Relaxed structures from a DFT study of interstitial Pd in PbZrO3 (Pbam)

They can include metastable forms and reference structures, such as a clean host or a free molecule. Learned potentials proposed many of the starting structures, and made any amorphous part.

A periodic cell (O48Pb16PdZr16, charge +3, net moment 1 μB), relaxed in HSE06:
81
Lattice="-5.9157 0 8.2202 5.9157 0 8.2202 0 11.8259 0" pbc="T T T"
O 0.14 2.908 1.905
O -0.266 9.107 1.886
Zr -1.416 7.387 2.042
Zr 1.432 4.56 2.082
O 0.123 0.112 2.243
O 0.058 5.999 2.17
O -1.417 1.743 4.126
O 1.659 4.186 4.122
Pb -1.818 4.422 4.063
Pb 1.854 7.449 4.148
O -1.605 7.755 4.1
O 1.276 10.006 4.089
Pb -1.122 10.229 4.142
Pb 1.208 1.571 4.704
O -2.859 5.826 5.843
O 3.023 5.894 5.829
O 0.005 0.023 5.872
O 2.843 0.075 5.973
Zr 4.32 1.457 6.134
O 0.059 5.99 6.056
Zr -1.424 7.369 6.143
Zr -4.386 10.245 6.135
O -3.025 0.004 6.176
Zr -1.597 1.431 6.159
Zr 1.429 4.543 6.171
Zr 1.526 10.311 6.16
O 0.201 2.829 6.307
O 3.095 3.066 6.308
O -3.145 8.691 6.344
O 2.748 8.708 6.294
O -0.237 9.063 6.316
O -2.878 2.996 6.474
Pb -4.724 1.344 7.58
O -1.15 1.195 8.21
O 4.679 1.235 8.18
Pb 4.141 4.302 8.208
Pb -1.845 4.383 8.151
O -4.129 4.819 8.22
O 1.803 4.763 8.219
O -1.763 7.11 8.211
O 4.152 7.154 8.213
Pb -4.128 7.409 8.202
Pb 1.781 7.44 8.224
Pb -1.178 10.286 8.207
Pb 4.729 10.354 8.216
O -4.742 10.527 8.195
O 1.203 10.572 8.205
Pb 1.188 1.496 8.305
O 3.129 3.072 10.034
O -2.919 2.938 10.054
O 0.144 2.884 10.065
O -3.159 8.688 10.103
O 2.717 8.667 10.117
O -0.239 9.061 10.132
Pd -4.348 1.496 10.232
Zr -4.398 10.258 10.246
O -2.969 0.004 10.333
Zr -1.427 1.448 10.268
Zr 4.362 1.463 10.287
Zr 1.436 4.468 10.272
Zr -1.389 7.343 10.25
Zr 1.573 10.355 10.253
O 3.038 11.758 10.333
O 0.132 6.018 10.406
O 0.102 0.072 10.501
O -2.841 5.827 10.589
O 3.033 5.884 10.63
Pb 1.826 7.374 12.21
Pb 1.137 1.49 12.27
O -1.284 1.751 12.313
O 1.673 4.113 12.319
O -1.612 7.74 12.316
Pb -1.114 10.133 12.255
O 1.297 10.069 12.31
Pb -1.83 4.455 12.398
O 0.111 0.131 14.196
O 0.052 5.972 14.239
Zr 1.423 4.505 14.355
Zr -1.398 7.376 14.397
O 0.138 2.894 14.535
O -0.242 9.072 14.495

A periodic cell (O48Pb16PdZr16, charge +2), relaxed in HSE06:
81
Lattice="-5.9157 0 8.2202 5.9157 0 8.2202 0 11.8259 0" pbc="T T T"
O 0.126 2.916 1.91
O -0.251 9.094 1.884
Zr -1.413 7.389 2.043
Zr 1.426 4.542 2.078
O 0.064 6.002 2.167
O 0.111 0.093 2.251
O -1.417 1.745 4.118
O 1.649 4.196 4.13
Pb -1.828 4.398 4.076
Pb 1.855 7.443 4.14
O -1.607 7.758 4.099
O 1.287 10.017 4.097
Pb -1.115 10.257 4.148
Pb 1.33 1.588 4.749
O -2.875 5.846 5.826
O 3.03 5.882 5.835
O 0.014 0.015 5.918
O 2.925 11.822 6.028
Zr -1.57 1.429 6.131
O 0.053 5.995 6.063
Zr -1.431 7.374 6.142
Zr -4.377 10.264 6.129
O -2.98 11.794 6.097
Zr 4.355 1.449 6.153
Zr 1.414 4.541 6.18
Zr 1.538 10.314 6.169
O 3.066 3.037 6.329
O -3.159 8.685 6.337
O 2.736 8.688 6.307
O -0.239 9.056 6.32
O 0.157 2.873 6.361
O -2.852 3.024 6.417
Pb -4.629 1.382 7.559
Pb -1.846 4.354 8.137
O -1.189 1.203 8.215
O 4.69 1.241 8.18
Pb 4.132 4.28 8.206
O -4.147 4.793 8.21
O 1.8 4.775 8.22
O -1.77 7.115 8.211
O 4.16 7.153 8.214
Pb -4.128 7.417 8.205
Pb 1.784 7.445 8.232
Pb -1.175 10.289 8.195
Pb 4.739 10.365 8.215
O -4.724 10.521 8.187
O 1.2 10.555 8.213
Pb 1.161 1.52 8.317
O 3.115 3.06 10.019
O -2.926 2.947 10.064
O 0.131 2.889 10.056
O -3.17 8.684 10.101
O 2.725 8.675 10.107
O -0.239 9.057 10.118
Zr -4.4 10.27 10.248
Zr -1.46 1.447 10.271
Pd -4.361 1.494 10.262
Zr 4.381 1.462 10.282
Zr 1.434 4.471 10.271
Zr -1.395 7.352 10.253
Zr 1.574 10.354 10.256
O -2.97 11.822 10.35
O 3.033 11.763 10.338
O 0.118 6.012 10.405
O 0.097 0.081 10.51
O -2.859 5.838 10.59
O 3.032 5.885 10.623
Pb 1.831 7.375 12.225
Pb 1.13 1.484 12.271
O -1.316 1.75 12.307
O 1.672 4.126 12.308
O -1.625 7.737 12.318
O 1.293 10.046 12.304
Pb -1.121 10.161 12.29
Pb -1.84 4.445 12.403
O 0.092 0.101 14.132
O 0.063 5.995 14.226
Zr 1.409 4.5 14.349
Zr -1.405 7.38 14.398
O 0.098 2.93 14.477
O -0.249 9.077 14.491

A periodic cell (O48Pb16PdZr16, charge +1, net moment 1 μB), relaxed in HSE06:
81
Lattice="-5.9157 0 8.2202 5.9157 0 8.2202 0 11.8259 0" pbc="T T T"
O -0.173 9.004 1.803
O 0.179 2.849 1.887
Zr 1.411 4.505 2.029
Zr -1.416 7.405 2.065
O 0.006 5.948 2.173
O -0.031 11.82 2.38
O -1.412 1.799 4.109
Pb 0.937 1.82 4.107
O 1.621 4.176 4.108
Pb -1.86 4.495 4.102
Pb 1.836 7.408 4.113
O -1.636 7.735 4.109
O 1.378 10.067 4.108
Pb -1.139 10.5 4.11
O -2.949 5.91 5.791
O 2.969 5.909 5.803
O -0.029 11.821 5.839
O 0.014 5.954 6.045
O -2.951 11.823 6.025
O 2.961 0.002 6.229
Zr -1.568 1.469 6.177
Zr 4.431 1.51 6.207
Zr 1.413 4.503 6.187
Zr -1.414 7.404 6.153
Zr 1.48 10.333 6.207
Zr -4.353 10.371 6.178
O 0.175 2.852 6.331
O -2.805 3.075 6.431
O 3.13 3.086 6.402
O -3.138 8.742 6.407
O 2.762 8.734 6.379
O -0.176 9.006 6.412
O -1.171 1.18 8.196
O 4.745 1.18 8.242
Pb 1.203 1.548 8.158
Pb -1.789 4.373 8.206
Pb 4.128 4.372 8.228
O -4.144 4.774 8.215
O 1.773 4.772 8.222
O -1.78 7.084 8.214
O 4.137 7.083 8.223
Pb -4.138 7.463 8.207
Pb 1.778 7.462 8.232
Pb 4.71 10.302 8.165
O -4.748 10.646 8.196
O 1.168 10.647 8.24
Pb -4.712 1.551 8.274
Pb -1.206 10.304 8.276
O 0.159 2.848 10.011
O -2.781 3.092 10.037
O 3.118 3.082 10.011
O 2.784 8.748 10.025
O -3.15 8.739 10.057
O -0.189 8.998 10.114
O -2.955 0.004 10.209
Zr -1.484 1.51 10.23
Zr -1.417 7.34 10.246
Zr -4.435 10.334 10.231
Zr 4.348 1.469 10.259
Zr 1.411 4.439 10.284
Zr 1.564 10.371 10.259
O 2.963 0 10.412
O -0.004 5.901 10.393
O 0.038 0.03 10.596
O -2.954 5.914 10.634
O 2.961 5.915 10.646
Pd -2.957 0.006 12.329
Pb 1.133 1.336 12.327
O -1.382 1.773 12.329
O 1.632 4.102 12.328
Pb -1.838 4.461 12.323
Pb 1.858 7.363 12.335
O -1.623 7.662 12.329
Pb -0.944 10.012 12.33
O 1.403 10.04 12.328
O 0.04 0.032 14.06
O 0.004 5.908 14.264
Zr 1.412 4.439 14.371
Zr -1.416 7.338 14.411
O -0.193 9.001 14.542
O 0.155 2.851 14.648

A periodic cell (O48Pb16PdZr16), relaxed in HSE06:
81
Lattice="-5.9157 0 8.2202 5.9157 0 8.2202 0 11.8259 0" pbc="T T T"
O -0.205 9.003 1.76
O 0.171 2.855 1.876
Zr 1.411 4.5 2.037
Zr -1.425 7.404 2.05
Zr 1.478 10.35 2.084
O 0.014 5.96 2.167
O -0.032 11.824 2.401
O -1.488 1.767 4.109
Pb 0.936 1.765 4.106
O 1.644 4.203 4.108
Pb -1.863 4.477 4.102
Pb 1.803 7.419 4.115
O -1.634 7.757 4.109
O 1.094 9.82 4.108
Pb -1.186 10.421 4.108
O -2.942 5.906 5.77
O -0.031 11.825 5.818
O 2.991 5.884 5.878
O 0.021 5.966 6.05
Zr 1.476 10.351 6.133
Zr -1.569 1.473 6.185
Zr 1.412 4.497 6.178
Zr -1.423 7.403 6.167
Zr -4.356 10.373 6.194
O -2.952 11.825 6.152
O 2.96 11.824 6.198
O 0.168 2.857 6.343
O 2.739 8.726 6.313
O -2.797 3.083 6.445
O 3.134 3.071 6.383
O -3.152 8.731 6.405
O -0.208 9.004 6.457
O -1.158 1.186 8.219
O 4.758 1.185 8.219
Pb 1.206 1.532 8.171
Pb 4.126 4.37 8.182
O -4.142 4.775 8.218
O 1.773 4.772 8.219
O -1.788 7.103 8.219
O 4.127 7.101 8.218
Pb 1.766 7.481 8.188
Pb 4.717 10.314 8.19
O -4.751 10.629 8.233
O 1.165 10.629 8.203
Pb -4.709 1.534 8.262
Pb -1.79 4.369 8.251
Pb -4.149 7.48 8.253
Pb -1.198 10.316 8.252
O 0.18 2.857 9.974
O 3.123 3.088 9.997
O 2.769 8.737 10.027
O -2.778 3.077 10.055
O -3.171 8.732 10.122
O -0.184 8.996 10.101
O -2.956 0.001 10.238
Zr 1.559 10.373 10.244
O 2.963 0 10.286
Zr -1.472 1.505 10.274
Zr 4.347 1.473 10.251
Zr 1.42 4.443 10.272
Zr -1.416 7.343 10.256
O 0.01 5.91 10.385
O 0.047 0.03 10.597
O -2.932 5.892 10.559
O 2.968 5.911 10.667
Pd -2.918 0.043 12.328
Pb 1.158 1.393 12.328
O -1.156 1.96 12.329
O 1.638 4.083 12.328
Pb -1.825 4.48 12.323
Pb 1.861 7.387 12.335
O -1.625 7.624 12.329
Pb -0.944 10.044 12.331
O 1.466 10.083 12.328
O 0.047 0.03 14.058
O 0.018 5.915 14.271
Zr -1.473 1.505 14.384
Zr 1.421 4.443 14.384
Zr -1.415 7.341 14.402
O -0.188 8.998 14.555
O 0.177 2.86 14.685

A periodic cell (O48Pb16PdZr16, charge -1, net moment 1 μB), relaxed in HSE06:
81
Lattice="-5.9157 0 8.2202 5.9157 0 8.2202 0 11.8259 0" pbc="T T T"
O -0.215 8.987 1.747
O 0.175 2.855 1.886
Zr 1.415 4.505 2.031
Zr -1.431 7.4 2.044
Zr 1.482 10.347 2.124
O 0.011 5.959 2.172
O -0.057 11.8 2.363
O -1.516 1.748 4.109
Pb 0.985 1.803 4.103
O 1.62 4.215 4.108
Pb -1.873 4.466 4.106
Pb 1.795 7.404 4.112
O -1.651 7.763 4.108
O 0.96 9.741 4.106
Pb -1.236 10.4 4.106
O -2.949 5.91 5.764
O 2.976 5.9 5.89
O -0.062 11.793 5.861
O 0.012 5.958 6.044
Zr 1.482 10.348 6.089
O 2.961 0.002 6.185
Zr -1.558 1.463 6.194
Zr 1.414 4.501 6.186
Zr -1.43 7.399 6.172
Zr -4.361 10.382 6.197
O -2.95 11.824 6.177
O 0.174 2.853 6.333
O 3.156 3.103 6.339
O 2.734 8.712 6.309
O -2.785 3.092 6.434
O -3.157 8.727 6.407
O -0.21 8.982 6.467
O -1.178 1.212 8.241
O 4.741 1.21 8.198
Pb -4.737 1.508 8.219
Pb 1.174 1.506 8.222
Pb 4.139 4.332 8.163
O -4.134 4.768 8.218
O 1.782 4.765 8.219
O -1.792 7.098 8.217
O 4.124 7.094 8.219
Pb 1.761 7.504 8.169
Pb -1.182 10.348 8.216
Pb 4.729 10.345 8.217
O -4.742 10.614 8.241
O 1.177 10.612 8.194
Pb -1.775 4.329 8.275
Pb -4.153 7.501 8.267
O 0.186 2.879 9.956
O 3.13 3.091 10.007
O 2.759 8.727 10.026
O -2.76 3.104 10.099
O -3.182 8.714 10.128
O -0.191 9 10.113
Zr 4.356 1.461 10.242
Zr -1.419 7.342 10.248
Zr 1.553 10.379 10.24
Zr -1.489 1.495 10.35
Zr 1.425 4.445 10.266
O -2.952 11.822 10.252
O 2.971 11.816 10.26
O 0.007 5.907 10.391
O -2.943 5.905 10.547
O 0.078 0.064 10.568
O 2.967 5.911 10.673
Pd -2.954 0.006 12.329
Pb 1.229 1.436 12.33
O -0.962 2.097 12.331
O 1.65 4.076 12.329
Pb -1.804 4.475 12.325
Pb 1.87 7.396 12.332
O -1.615 7.62 12.329
Pb -0.99 10.024 12.334
O 1.504 10.09 12.328
O 0.072 0.057 14.083
Zr -1.489 1.496 14.31
O 0.008 5.906 14.267
Zr 1.426 4.444 14.392
Zr -1.42 7.338 14.409
O -0.192 8.999 14.54
O 0.19 2.874 14.704

A periodic cell (O48Pb16PdZr16, charge -2), relaxed in HSE06:
81
Lattice="-5.9157 0 8.2202 5.9157 0 8.2202 0 11.8259 0" pbc="T T T"
Pd 1.209 1.473 1.872
O -0.306 3.241 1.864
O -0.106 8.902 1.884
Zr -1.388 7.376 2.025
O -0.295 11.572 2.11
O 0.028 5.931 2.323
Pb -1.27 4.37 3.734
Pb 1.739 7.321 3.91
O -1.273 1.692 4.101
O 1.331 4.083 4.128
O -1.697 7.693 4.102
O 1.288 10.207 4.097
Pb -1.087 10.362 4.083
Pb 1.535 1.637 4.455
O -3.075 5.994 5.895
O -0.096 5.857 6.049
O 2.811 6.015 6.011
O -0.128 11.708 6.018
Zr -1.463 1.48 6.073
Zr -1.398 7.392 6.15
O 2.959 11.772 6.055
O -3.009 0.031 6.168
Zr 4.353 1.424 6.172
Zr 1.457 4.498 6.175
Zr 1.535 10.34 6.193
O 3.052 3.087 6.338
O -0.076 8.887 6.284
O -2.967 2.957 6.356
O -3.079 8.775 6.374
O 2.838 8.797 6.471
O -0.032 2.933 6.554
Pb -4.419 1.442 7.508
Pb 4.489 4.274 7.905
Pb -1.632 4.457 8.074
Pb 1.853 7.448 8.115
O 4.349 1.358 8.229
O 1.541 4.594 8.248
O -4.215 4.688 8.235
O -1.771 7.103 8.224
O 4.167 7.137 8.242
Pb -4.169 7.515 8.171
O -4.621 10.441 8.223
Pb -1.267 10.485 8.158
O 1.175 10.583 8.239
O -1.309 1.159 8.26
Pb 1.096 1.657 8.271
Pb 4.831 10.327 8.273
O -2.415 3.463 10.132
O 2.807 8.772 10.069
Zr 4.308 1.468 10.231
O 0.138 2.746 10.174
Zr -4.366 4.31 10.215
O -3.232 8.624 10.156
O -0.235 9.022 10.199
Zr -1.765 1.437 10.269
Zr 1.47 4.481 10.262
Zr -1.467 7.406 10.259
Zr 1.529 10.338 10.257
Zr -4.346 10.433 10.261
O -2.472 11.248 10.307
O 2.868 2.945 10.41
O -0.179 5.804 10.386
O 2.802 0.083 10.496
O 0.011 0.036 10.63
O 2.916 5.913 10.595
O -3.046 5.941 10.699
Pb 1.249 1.552 11.905
Pb -1.442 4.475 12.035
Pb -1.2 10.357 12.083
O -1.59 1.675 12.311
O 1.197 4.292 12.338
Pb 1.897 7.344 12.296
O -1.644 7.638 12.343
O 1.368 10.057 12.327
O 0.013 0.046 14.347
Zr 1.457 4.508 14.315
Zr 1.514 10.29 14.323
Zr -1.434 7.404 14.361
O -0.126 5.846 14.451
O -0.087 8.906 14.628
O -0.011 2.969 14.678

A periodic cell (O48Pb16PdZr16, charge -3, net moment 1 μB), relaxed in HSE06:
81
Lattice="-5.9157 0 8.2202 5.9157 0 8.2202 0 11.8259 0" pbc="T T T"
O -0.274 9.043 1.93
O 0.111 2.904 2.027
Zr 1.409 4.478 2.034
Zr -1.426 7.38 2.006
O 0.011 5.949 2.217
O 0.019 0.034 2.355
Pb -1.214 10.172 3.962
O -2.057 1.621 4.091
Pb 0.991 1.702 4.056
O 1.695 4.115 4.134
Pb -1.865 4.508 4.12
Pb 1.779 7.493 4.14
O -1.687 7.764 4.116
O 1.078 9.797 4.114
O -2.932 5.873 5.755
O 3.027 5.846 5.894
Zr -1.477 1.505 6.037
O -0.005 5.938 6.001
Zr -4.401 10.377 6.127
Zr 1.552 10.409 6.08
O -0.027 11.769 6.06
Zr 4.451 1.495 6.244
Zr 1.407 4.531 6.19
Zr -1.445 7.406 6.193
O 2.759 8.687 6.244
O -0.116 8.876 6.33
O 3.146 3.083 6.428
O -2.914 11.824 6.396
O 0.117 2.957 6.485
O -2.799 3.058 6.466
O -3.099 8.789 6.498
O 3.052 11.772 6.494
Pb -1.333 10.62 8.04
Pb -4.482 1.288 8.104
Pb 1.606 7.8 8.144
O -1.147 1.316 8.192
Pb 1.134 1.633 8.241
Pb -1.779 4.217 8.24
Pb 4.093 4.339 8.193
O 1.743 4.723 8.234
O -4.203 4.752 8.227
O -1.776 7.101 8.231
O 4.192 7.173 8.219
O 1.351 10.225 8.188
O 4.785 1.283 8.259
Pb -4.167 7.664 8.276
Pb 4.723 10.418 8.26
O -4.792 10.549 8.255
O -2.928 11.806 9.511
O -2.814 3.027 10.003
O 3.1 3.075 9.956
O 0.158 2.859 10.072
O 2.712 8.644 10.139
O -3.184 8.757 10.118
O 3.05 11.742 10.122
Zr -1.438 7.319 10.245
O -0.148 8.909 10.237
Zr 1.549 10.425 10.238
Zr -1.614 1.378 10.307
Zr 4.379 1.489 10.293
Zr 1.407 4.46 10.266
O 0.025 5.924 10.448
Zr -4.287 10.519 10.403
O 0.012 11.791 10.383
O -2.926 5.855 10.589
O 2.991 5.87 10.695
Pb 1.826 7.5 12.167
Pb -1.076 10.032 12.199
O -1.201 1.848 12.338
O 1.671 4.046 12.322
O -1.692 7.69 12.327
O 1.768 10.166 12.328
Pb 1.194 1.642 12.364
Pb -1.849 4.412 12.386
Pd -2.831 0.159 12.486
O 0.128 0.088 14.227
O -0.003 5.916 14.228
Zr 1.414 4.495 14.421
Zr -1.412 7.368 14.412
O 0.172 2.903 14.494
O -0.105 8.944 14.554

A periodic cell (O48Pb16PdZr16, charge -4), relaxed in HSE06:
81
Lattice="-5.9157 0 8.2202 5.9157 0 8.2202 0 11.8259 0" pbc="T T T"
O -0.262 9.027 1.915
O 0.088 2.939 2.029
Zr 1.417 4.472 2.038
Zr -1.425 7.368 1.994
Zr -1.516 1.488 2.111
O 0.031 0.018 2.242
O 0.011 5.946 2.236
Pb -1.256 10.144 3.994
O -2.217 1.626 4.089
Pb 0.945 1.697 4.072
O 1.669 4.079 4.139
Pb -1.863 4.493 4.13
Pb 1.808 7.476 4.121
O -1.685 7.779 4.117
O 1.096 9.814 4.123
Pd 3.044 0.168 4.248
O -2.966 5.907 5.721
O 2.987 5.882 5.839
Zr -1.483 1.507 5.996
O -0.029 5.911 5.997
Zr 1.58 10.405 6.082
O -0.039 11.761 6.139
Zr 4.436 1.489 6.244
Zr 1.421 4.529 6.191
Zr -1.449 7.39 6.208
O 2.778 8.706 6.28
O -0.134 8.886 6.346
O -2.95 0.013 6.388
O -2.772 3.1 6.42
O 3.168 3.12 6.419
O 0.146 2.933 6.454
O -3.085 8.799 6.504
O 3.002 11.822 6.52
Pb -1.327 10.6 7.993
Pb -4.428 1.177 8.068
O -1.201 1.413 8.181
Pb 1.111 1.605 8.225
Pb -1.762 4.168 8.237
Pb 4.129 4.254 8.235
O -4.206 4.736 8.225
O 1.736 4.704 8.235
O -1.762 7.084 8.232
O 4.222 7.129 8.221
Pb 1.567 7.837 8.18
O 1.368 10.215 8.207
O -4.746 10.507 8.238
O 4.708 1.396 8.269
Pb -4.207 7.718 8.252
Pb 4.757 10.448 8.331
O -2.929 11.823 9.522
O -2.801 3.055 10.025
O 3.098 3.088 9.989
O 0.163 2.857 10.096
O 2.729 8.641 10.107
O -3.187 8.75 10.095
O 3.055 11.733 10.11
O -0.121 8.88 10.158
Zr -1.615 1.384 10.314
Zr 1.401 4.466 10.256
Zr -1.442 7.343 10.251
Zr 1.543 10.416 10.284
O 0.001 11.799 10.335
Zr -4.259 10.51 10.428
O 0.009 5.916 10.459
O -2.944 5.877 10.637
O 2.978 5.881 10.715
Pb 1.833 7.469 12.179
Pb -1.025 10.124 12.22
O -1.231 1.85 12.337
O 1.666 4.046 12.32
O -1.676 7.752 12.329
O 2.086 10.162 12.317
Pb 1.224 1.697 12.358
Pb -1.849 4.373 12.382
O -0.03 5.891 14.203
O 0.085 0.058 14.296
Zr 1.46 10.329 14.256
Zr 1.403 4.494 14.431
Zr -1.427 7.367 14.417
O 0.182 2.897 14.466
O -0.054 8.87 14.623

A periodic cell (O48Pb16PdZr16, charge -4), relaxed in HSE06:
81
Lattice="-5.9157 0 8.2202 5.9157 0 8.2202 0 11.8259 0" pbc="T T T"
O 0.203 0.104 1.793
O 0.211 6.16 1.882
O -0.151 9.024 2.005
Zr -1.519 1.428 2.174
O -0.04 3.029 2.171
Zr 1.525 4.301 2.228
Pb 0.844 1.066 4.092
O -2.172 2.007 4.1
Pb -1.708 4.35 4.096
O 0.91 4.953 4.099
Pb 1.241 7.179 4.088
O -1.196 7.472 4.105
Pb -1.312 9.956 4.124
O 1.293 10.512 4.096
O 3.089 5.844 5.823
O -3.034 8.79 5.783
Zr -1.543 1.433 6.024
O -0.024 3.017 6.043
Zr 1.53 4.306 5.973
O -2.87 5.88 5.984
O -2.898 11.775 6.022
O 2.918 8.794 6.067
Zr 4.347 1.444 6.157
Zr -1.477 7.33 6.219
O -0.154 9.036 6.161
Zr 1.514 10.248 6.19
Zr -4.395 10.336 6.152
O 0.171 0.118 6.346
O 0.207 6.149 6.327
O -2.911 3.044 6.433
O 3.138 11.652 6.376
O 2.951 2.912 6.729
Pb 4.492 10.325 7.919
Pb 1.14 1.296 8.129
O -1.242 1.603 8.143
Pb 1.412 7.058 8.119
Pb -4.8 1.321 8.233
Pb -1.774 4.041 8.154
O 1.691 4.755 8.162
O 4.228 7.436 8.194
O -1.621 7.569 8.239
O -4.163 10.246 8.185
O 1.588 10.287 8.245
O 4.666 1.63 8.295
Pb 4.146 4.058 8.302
O -4.232 4.718 8.278
Pb -4.543 7.028 8.271
Pb -1.485 10.206 8.391
O -2.96 2.889 9.738
O 2.979 3.039 10.015
O 0.179 0.164 10.06
O 0.248 6.183 10.085
O -2.689 11.574 10.117
Zr 1.432 4.46 10.238
Zr 4.433 7.351 10.193
O -0.264 9.179 10.15
Zr -4.402 10.235 10.219
Zr -1.536 1.398 10.255
O 0.016 3.007 10.347
Zr -1.466 7.367 10.313
Zr 1.527 10.372 10.264
O -3.03 8.747 10.426
O 3.061 11.753 10.403
O 3.057 5.873 10.505
O -2.804 5.824 10.581
O 2.838 8.768 10.627
Pb 1.278 1.691 12.233
Pb -1.318 10.152 12.214
O -1.143 1.148 12.336
Pd -2.963 2.519 12.29
O 1.677 4.242 12.333
Pb -1.5 4.697 12.325
Pb 1.669 7.463 12.301
O -1.097 7.767 12.328
O 1.087 10.3 12.329
O 0.03 2.952 14.342
Zr -1.461 7.374 14.347
Zr 1.428 4.426 14.407
O 0.206 6.11 14.584
O -0.164 9.061 14.605
O 0.058 0.032 14.726

A periodic cell (O48Pb16PdZr16, charge +4), relaxed in DD-RSH-CAM:
81
Lattice="-5.9157 0 8.2202 5.9157 0 8.2202 0 11.8259 0" pbc="T T T"
O -0.187 9.028 1.903
O 0.271 2.756 1.987
Zr 1.435 4.497 2.037
Zr -1.386 7.353 2.083
O 0.025 5.91 2.207
O -0.024 0.005 2.481
Pd 2.94 0.03 4.109
Pb 0.882 1.765 4.111
O -1.285 1.864 4.109
O 1.653 3.919 4.108
Pb -1.879 4.447 4.111
Pb 1.866 7.456 4.113
O -1.681 7.637 4.109
O 1.682 10.29 4.108
Pb -1.245 10.49 4.101
O -0.026 0.004 5.739
O 2.952 5.914 5.685
O -2.961 0.007 5.879
O -2.958 5.921 5.945
O 0.027 5.912 6.006
O 2.946 0.021 6.102
Zr -1.386 7.354 6.135
Zr -1.565 1.439 6.184
Zr 4.478 1.528 6.245
O 0.271 2.757 6.229
Zr 1.436 4.498 6.18
Zr 1.436 10.313 6.239
Zr -4.367 10.399 6.181
O -0.184 9.024 6.32
O -2.766 3.07 6.359
O 3.187 3.099 6.433
O 2.729 8.749 6.421
O -3.151 8.773 6.363
Pb 1.226 1.655 8.135
Pb -1.839 4.329 8.138
Pb -4.077 7.513 8.133
Pb 4.682 10.166 8.132
O -1.171 1.232 8.179
O -4.189 4.607 8.23
O 1.728 4.615 8.206
O -1.732 7.228 8.229
O 4.184 7.236 8.209
O -4.751 10.611 8.185
O 4.746 1.232 8.259
Pb -4.686 1.659 8.301
Pb 4.076 4.33 8.297
Pb 1.838 7.513 8.306
Pb -1.232 10.168 8.305
O 1.167 10.61 8.252
O -2.727 3.099 10.005
O -3.185 8.751 10.014
O 0.175 2.83 10.109
O 3.148 3.07 10.074
O 2.762 8.772 10.08
Zr -1.436 1.528 10.193
O -0.266 9.068 10.192
Zr -4.478 10.313 10.197
O -2.969 0.021 10.336
Zr 4.353 1.443 10.253
Zr 1.385 4.484 10.301
Zr -1.437 7.335 10.262
Zr 1.552 10.402 10.256
O -0.028 5.925 10.421
O 2.956 5.925 10.493
O 2.964 0.002 10.557
O 0.036 0.038 10.662
O -2.964 5.914 10.751
Pb 1.235 1.337 12.338
O -1.693 1.57 12.329
O 1.678 4.206 12.328
Pb -1.863 4.374 12.327
Pb 1.876 7.406 12.323
O -1.652 7.866 12.329
O 1.275 9.996 12.328
Pb -0.924 10.064 12.322
O 0.035 0.039 13.993
O -0.027 5.926 14.239
Zr 1.385 4.486 14.355
Zr -1.435 7.337 14.395
O 0.177 2.827 14.542
O -0.264 9.068 14.467

A periodic cell (O48Pb16PdZr16, charge +3, net moment 1 μB), relaxed in DD-RSH-CAM:
81
Lattice="-5.9157 0 8.2202 5.9157 0 8.2202 0 11.8259 0" pbc="T T T"
O 0.122 0.125 1.987
O 0.146 2.905 1.983
Zr -1.399 7.358 2.026
O -0.257 9.078 2.043
Zr 1.422 4.576 2.055
O -0.024 5.925 2.131
Pb -1.798 4.319 3.936
O -1.298 1.65 4.145
O 1.656 4.264 4.116
O -1.634 7.692 4.101
Pb -1.145 10.042 4.127
O 1.238 10.182 4.096
Pb 1.865 7.439 4.239
Pb 1.151 1.595 4.678
O 2.998 5.918 5.88
O 2.864 0.045 6.046
O -2.888 5.872 6.037
O 0.06 0.102 6.12
Zr 4.321 1.384 6.126
O 3.149 3.081 6.102
O 0.087 6.013 6.109
Zr -1.421 7.329 6.139
Zr -4.398 10.281 6.118
Zr 1.511 10.343 6.143
Zr -1.581 1.386 6.162
O 0.201 2.862 6.222
Zr 1.423 4.562 6.179
O 2.725 8.704 6.168
O -0.234 9.054 6.176
O -3.114 0.088 6.288
O -3.133 8.755 6.258
O -2.882 2.973 6.375
Pb -4.612 1.49 7.503
Pb 4.826 10.21 8.137
O -1.238 1.643 8.219
O 4.461 1.685 8.192
Pb 4.19 4.028 8.2
Pb -1.893 4.136 8.153
O 1.763 4.359 8.216
O -4.2 4.525 8.217
O -1.652 7.491 8.218
O 4.215 7.507 8.211
Pb -4.033 7.621 8.188
Pb 1.802 7.707 8.222
O -4.68 10.126 8.215
O 1.307 10.129 8.211
Pb 1.118 1.651 8.286
Pb -1.132 10.053 8.289
O 0.027 11.821 10.142
O -3.001 0.028 10.235
Pd -4.365 1.509 10.168
O -2.916 2.92 10.178
Zr 1.449 4.525 10.239
O -3.117 8.748 10.185
Zr -1.427 1.383 10.285
Zr 4.378 1.427 10.275
O 0.238 2.82 10.255
O 3.212 3.133 10.284
Zr -1.407 7.281 10.274
O 2.701 8.687 10.256
O -0.224 9.016 10.253
Zr -4.401 10.26 10.276
Zr 1.567 10.427 10.279
O 2.993 11.823 10.283
O -2.901 5.877 10.449
O 0.123 6 10.352
O 2.99 5.924 10.569
Pb 1.836 7.453 12.103
Pb 1.175 1.824 12.227
Pb -1.151 10.015 12.24
O -1.223 1.599 12.311
O 1.688 4.17 12.328
O -1.626 7.676 12.322
O 1.247 10.219 12.314
Pb -1.897 4.329 12.457
O -0.012 5.92 14.305
O 0.222 2.825 14.38
Zr 1.447 4.59 14.375
Zr -1.398 7.339 14.395
O -0.248 9.061 14.39
O 0.018 0.052 14.593
